Monoclinic Ti2CoNiSi2 from first principles

Ti2CoNiSi2 was derived from Ti2RuNiSi2 (P21/m; itself made from TiNiSi by substitution) by replacing Ru by Co.

How was it computed?
We optimised the atoms and lattice with plane-wave PBE, keeping the symmetry. For comparison we relaxed it with the machine-learned potential PET-OMat-S and r2SCAN.

Computing times, on virtual CPUs of a shared Intel Xeon (Granite Rapids) server
Method | k-points | One run
PBE | 5×8×4 | 89 s on 1 CPU
r2SCAN | 5×8×4 | 89 s on 1 CPU
PET-OMat-S | n/a | under 1 s on 1 CPU
One run is the wall time to compute the 12-atom cell from scratch, at fixed geometry with those k-points, plus any analysis of its bands, orbitals and charges, which differs between methods.

The density of states is a broadened average over interpolated bands, and can be 20% or more from the value at the Fermi level itself. The properties listed below are for a state with no moment on Co or Ni. A review of the runs doubts the density of states, as the average over energy may be far from the value at the Fermi level itself, and can even change the other way.

What does the calculation predict?
Property | Method and value
Formation energy (eV/atom) | PBE gives −0.828, PET-OMat-S gives −0.819, r2SCAN gives −0.815
Volume per atom (Å³) | PBE gives 13.13, PET-OMat-S gives 13.11, r2SCAN gives 12.88
Bulk modulus (GPa) | PBE gives 178, PET-OMat-S gives 169
Density of states within 0.4 eV of E_F (states/eV per atom) | PBE gives 0.72, r2SCAN gives 0.65
Shear modulus (GPa) | PBE gives 102, PET-OMat-S gives 87

It has no band gap in PBE, and the states at the Fermi level are mainly Ti d and Co d.

What is known of its stability?
At 0 K, PET-OMat-S finds no imaginary vibration in a supercell of 24 atoms.

Where are the atoms?
data_Ti2CoNiSi2
_symmetry_space_group_name_H-M 'P21/m'
_symmetry_Int_Tables_number 11
_cell_length_a 6.142
_cell_length_b 3.676
_cell_length_c 6.979
_cell_angle_alpha 90
_cell_angle_beta 90.67
_cell_angle_gamma 90
loop_
_atom_site_label
_atom_site_fract_x
_atom_site_fract_y
_atom_site_fract_z
Si1 0.2279 0.25 0.6158
Si2 0.2685 0.75 0.1212
Ti1 0.9819 0.25 0.1887
Ti2 0.4786 0.25 0.3201
Ni1 0.6441 0.75 0.0621
Co1 0.1442 0.75 0.4373